Monoclinic TaPt2S3Te2Se from first principles

TaPt2S3Te2Se was modelled from TaPt2S3Se3 (Cm; itself made from PtSe2 by substitution) by replacing 66.7% of the Se by Te in an ordered pattern.

Structure relaxed by r2SCAN+D3(BJ) in our DFT code. Relaxed separately: the hybrid HSE06+D3(BJ) (our DFT code) and rVV10 (our DFT code).

Computing times, on virtual CPUs of a shared AMD EPYC server
Method | k-points | One run
r2SCAN+D3(BJ) (our DFT code) | 9×9×4 | 4.7 min on 1 CPU
rVV10 (our DFT code) | 9×9×4 | 2.6 min on 1 CPU
r2SCAN+D3(BJ)+SOC (our DFT code) | 9×9×4 | 3.1 min on 4 CPUs
mBEEF (VASP) | 9×9×4 | not given
HISS (our DFT code) | 9×9×4 | 2.2 min on 12 CPUs
HSE06+D3(BJ) (our DFT code) | 9×9×4 | 2.3 min on 8 CPUs
One run is the wall time to compute the 9-atom cell from scratch, at fixed geometry with those k-points, plus any analysis of its bands, orbitals and charges, which differs between methods.

The formation energy's elemental references include the S8 molecule. HSE06+D3(BJ) (our DFT code): In tests on layered crystals, this functional made a layer's own lattice about 1% too small, and put the layers about 3% too close. HSE06+D3(BJ) tends to make a metal's bands too wide and its moments too large, so a GGA is often nearer to measurement. The density of states is a broadened average over interpolated bands, and can be 20% or more from the value at the Fermi level itself.

The crystal is monoclinic (Cm). Its primitive cell in POSCAR format:
TaPt2S3Te2Se
1.0
6.5372 -1.8098 -0.1816
6.5372 1.8098 -0.1816
-2.1817 0 8.4441
S Te Se Ta Pt
3 2 1 1 2
Direct
0.6748 0.6748 0.6512
0.3049 0.3049 0.3669
0.3687 0.3687 0.9361
0.9714 0.9714 0.6812
0.6522 0.6522 0.0447
0.0299 0.0299 0.2946
0.6831 0.6831 0.3883
0.0008 0.0008 0.9919
0.3141 0.3141 0.6451

At 0 K, r2SCAN+D3(BJ) finds no imaginary vibration at the zone centre. Its r2SCAN+D3(BJ) energy of mixing from TaPt2S3Se3 and TaPt2S3Te3 in the Cm structure is −15 meV/atom.

Property | r2SCAN+D3(BJ) | HSE06+D3(BJ) | rVV10
Formation energy (eV/atom) | −0.569 | −0.579 | −0.489
Volume per atom (Å³) | 22.04 | 20.08 | 22.76
Bulk modulus (GPa) | n/a | n/a | 44
Density of states within 0.4 eV of E_F (states/eV per atom) | 0.39 | 0.30 | 0.44
Shear modulus (GPa) | n/a | n/a | 22

It has no band gap in r2SCAN+D3(BJ). It has none in HISS or HSE06+D3(BJ) either.